Relaxed structures: MgPb2ZnTe4

In MgPb2ZnTe4, every Te atom was replaced by S or Se. Each began in the structure of MgPb2ZnTe4, and the atoms and the lattice relaxed within its symmetry.

MgPb2ZnTe4 (I-4), unstable to distortion according to a learned potential, relaxed in r2SCAN (GPAW):
{"group": "I-4", "cell": {"a": 6.935, "c": 12.765}, "sites": [["Mg", "2a", 0, 0, 0], ["Pb", "2b", 0, 0, 0.5], ["Pb", "2d", 0, 0.5, 0.75], ["Te", "8g", 0.1979, 0.7408, 0.1292], ["Zn", "2c", 0, 0.5, 0.25]]}

MgPb2ZnTe4 (I-4), unstable to distortion according to a learned potential, relaxed in HSE06 (VASP):
{"group": "I-4", "cell": {"a": 6.915, "c": 12.973}, "sites": [["Mg", "2a", 0, 0, 0], ["Pb", "2b", 0, 0, 0.5], ["Pb", "2d", 0, 0.5, 0.75], ["Te", "8g", 0.1991, 0.7422, 0.1285], ["Zn", "2c", 0, 0.5, 0.25]]}

MgPb2ZnS4 (I-4), unstable to distortion according to a learned potential, relaxed in HSE06 (VASP):
{"group": "I-4", "cell": {"a": 6.26, "c": 11.185}, "sites": [["Mg", "2a", 0, 0, 0], ["Pb", "2b", 0, 0, 0.5], ["Pb", "2d", 0, 0.5, 0.75], ["S", "8g", 0.1898, 0.7439, 0.1277], ["Zn", "2c", 0, 0.5, 0.25]]}

MgPb2ZnSe4 (I-4), unstable to distortion according to a learned potential, relaxed in r2SCAN (GPAW):
{"group": "I-4", "cell": {"a": 6.536, "c": 11.574}, "sites": [["Mg", "2a", 0, 0, 0], ["Pb", "2b", 0, 0, 0.5], ["Pb", "2d", 0, 0.5, 0.75], ["Se", "8g", 0.1925, 0.7423, 0.1285], ["Zn", "2c", 0, 0.5, 0.25]]}

MgPb2ZnSe4 (I-4), unstable to distortion according to a learned potential, relaxed in HSE06 (VASP):
{"group": "I-4", "cell": {"a": 6.49, "c": 11.915}, "sites": [["Mg", "2a", 0, 0, 0], ["Pb", "2b", 0, 0, 0.5], ["Pb", "2d", 0, 0.5, 0.75], ["Se", "8g", 0.1937, 0.7436, 0.1278], ["Zn", "2c", 0, 0.5, 0.25]]}
